Relaxed structures: BiTe

Biaxial strain was applied to BiTe in the (0001) plane. Positive strain is tensile. The atoms and the rest of the lattice relaxed, so that the only stress is the imposed one.

BiTe (P-3m1), -2% biaxial strain in the (0001) plane, relaxed in PBE+D3(BJ) (GPAW):
{"group": "P-3m1", "cell": {"a": 4.33, "c": 24.309}, "sites": [["Bi", "2c", 0, 0, 0.1243], ["Bi", "2d", "1/3", "2/3", 0.4644], ["Bi", "2d", "1/3", "2/3", 0.7085], ["Te", "2c", 0, 0, 0.3644], ["Te", "2d", "1/3", "2/3", 0.2084], ["Te", "2d", "1/3", "2/3", 0.9478]]}

BiTe (P-3m1), -3% biaxial strain in the (0001) plane, relaxed in PBE+D3(BJ) (GPAW):
{"group": "P-3m1", "cell": {"a": 4.286, "c": 24.595}, "sites": [["Bi", "2c", 0, 0, 0.1246], ["Bi", "2d", "1/3", "2/3", 0.4644], ["Bi", "2d", "1/3", "2/3", 0.7086], ["Te", "2c", 0, 0, 0.3643], ["Te", "2d", "1/3", "2/3", 0.2085], ["Te", "2d", "1/3", "2/3", 0.9476]]}

BiTe (P-3m1), -3% biaxial strain in the (0001) plane, other dimensions held, relaxed in PBE+D3(BJ) (GPAW) (doubtful):
{"group": "P-3m1", "cell": {"a": 4.286, "c": 23.771}, "sites": [["Bi", "2c", 0, 0, 0.1235], ["Bi", "2d", "1/3", "2/3", 0.4635], ["Bi", "2d", "1/3", "2/3", 0.708], ["Te", "2c", 0, 0, 0.3665], ["Te", "2d", "1/3", "2/3", 0.2082], ["Te", "2d", "1/3", "2/3", 0.9503]]}
